Relaxed structures: Pd5Ni

In Pd5Ni, every Ni atom was replaced by Cu or Pt. Each began in the structure of Pd5Ni, and the atoms and the lattice relaxed within its symmetry.

Pd5Ni (P4/mmm), spin-polarized, relaxed in OFR2 (VASP):
{"group": "P4/mmm", "cell": {"a": 2.729, "c": 11.28}, "sites": [["Ni", "1a", 0, 0, 0], ["Pd", "1d", 0.5, 0.5, 0.5], ["Pd", "2g", 0, 0, 0.3253], ["Pd", "2h", 0.5, 0.5, 0.1491]]}

Pd5Ni (P4/mmm), spin-polarized, relaxed in HISS (our DFT code) (doubtful):
{"group": "P4/mmm", "cell": {"a": 2.744, "c": 11.606}, "sites": [["Ni", "1a", 0, 0, 0], ["Pd", "1d", 0.5, 0.5, 0.5], ["Pd", "2g", 0, 0, 0.3261], ["Pd", "2h", 0.5, 0.5, 0.1512]]}

Pd5Ni (P4/mmm), spin-polarized, relaxed in HSE06 (our DFT code) (doubtful):
{"group": "P4/mmm", "cell": {"a": 2.777, "c": 11.289}, "sites": [["Ni", "1a", 0, 0, 0], ["Pd", "1d", 0.5, 0.5, 0.5], ["Pd", "2g", 0, 0, 0.3302], ["Pd", "2h", 0.5, 0.5, 0.1528]]}

Pd5Cu (P4/mmm), relaxed in OFR2 (VASP):
{"group": "P4/mmm", "cell": {"a": 2.734, "c": 11.318}, "sites": [["Cu", "1a", 0, 0, 0], ["Pd", "1d", 0.5, 0.5, 0.5], ["Pd", "2g", 0, 0, 0.3275], ["Pd", "2h", 0.5, 0.5, 0.1537]]}

Pd5Cu (P4/mmm), relaxed in HISS (our DFT code):
{"group": "P4/mmm", "cell": {"a": 2.693, "c": 12.007}, "sites": [["Cu", "1a", 0, 0, 0], ["Pd", "1d", 0.5, 0.5, 0.5], ["Pd", "2g", 0, 0, 0.3261], ["Pd", "2h", 0.5, 0.5, 0.1527]]}

Pd5Cu (P4/mmm), relaxed in HSE06 (our DFT code):
{"group": "P4/mmm", "cell": {"a": 2.702, "c": 11.918}, "sites": [["Cu", "1a", 0, 0, 0], ["Pd", "1d", 0.5, 0.5, 0.5], ["Pd", "2g", 0, 0, 0.3265], ["Pd", "2h", 0.5, 0.5, 0.1534]]}

Pd5Pt (P4/mmm), relaxed in OFR2 (VASP):
{"group": "P4/mmm", "cell": {"a": 2.758, "c": 11.585}, "sites": [["Pd", "1d", 0.5, 0.5, 0.5], ["Pd", "2g", 0, 0, 0.3335], ["Pd", "2h", 0.5, 0.5, 0.1674], ["Pt", "1a", 0, 0, 0]]}

Pd5Pt (P4/mmm), relaxed in r2SCAN (our DFT code):
{"group": "P4/mmm", "cell": {"a": 2.774, "c": 11.672}, "sites": [["Pd", "1d", 0.5, 0.5, 0.5], ["Pd", "2g", 0, 0, 0.3331], ["Pd", "2h", 0.5, 0.5, 0.1669], ["Pt", "1a", 0, 0, 0]]}

Pd5Pt (P4/mmm), relaxed in HISS (our DFT code):
{"group": "P4/mmm", "cell": {"a": 2.754, "c": 11.805}, "sites": [["Pd", "1d", 0.5, 0.5, 0.5], ["Pd", "2g", 0, 0, 0.3294], ["Pd", "2h", 0.5, 0.5, 0.1629], ["Pt", "1a", 0, 0, 0]]}

Pd5Pt (P4/mmm), relaxed in HSE06 (our DFT code):
{"group": "P4/mmm", "cell": {"a": 2.842, "c": 11.084}, "sites": [["Pd", "1d", 0.5, 0.5, 0.5], ["Pd", "2g", 0, 0, 0.3337], ["Pd", "2h", 0.5, 0.5, 0.1673], ["Pt", "1a", 0, 0, 0]]}

Pd5Pt (P4/mmm), held on the lattice of Pd5Ni, relaxed in PBEsol (our DFT code):
{"group": "P4/mmm", "cell": {"a": 2.721, "c": 11.29}, "sites": [["Pd", "1d", 0.5, 0.5, 0.5], ["Pd", "2g", 0, 0, 0.3339], ["Pd", "2h", 0.5, 0.5, 0.1681], ["Pt", "1a", 0, 0, 0]]}

Pd5Pt (P4/mmm), held on the lattice of Pd5Ni, relaxed in OFR2 (VASP):
{"group": "P4/mmm", "cell": {"a": 2.729, "c": 11.283}, "sites": [["Pd", "1d", 0.5, 0.5, 0.5], ["Pd", "2g", 0, 0, 0.334], ["Pd", "2h", 0.5, 0.5, 0.1684], ["Pt", "1a", 0, 0, 0]]}

Pd5Pt (P4/mmm), held on the lattice of Pd5Ni, relaxed in r2SCAN (our DFT code):
{"group": "P4/mmm", "cell": {"a": 2.756, "c": 11.297}, "sites": [["Pd", "1d", 0.5, 0.5, 0.5], ["Pd", "2g", 0, 0, 0.3337], ["Pd", "2h", 0.5, 0.5, 0.168], ["Pt", "1a", 0, 0, 0]]}

Pd5Pt (P4/mmm), held on the lattice of Pd5Ni, relaxed in HISS (our DFT code):
{"group": "P4/mmm", "cell": {"a": 2.745, "c": 11.603}, "sites": [["Pd", "1d", 0.5, 0.5, 0.5], ["Pd", "2g", 0, 0, 0.3301], ["Pd", "2h", 0.5, 0.5, 0.1641], ["Pt", "1a", 0, 0, 0]]}

Pd5Pt (P4/mmm), held on the lattice of Pd5Ni, relaxed in HSE06 (our DFT code):
{"group": "P4/mmm", "cell": {"a": 2.777, "c": 11.29}, "sites": [["Pd", "1d", 0.5, 0.5, 0.5], ["Pd", "2g", 0, 0, 0.3336], ["Pd", "2h", 0.5, 0.5, 0.1678], ["Pt", "1a", 0, 0, 0]]}
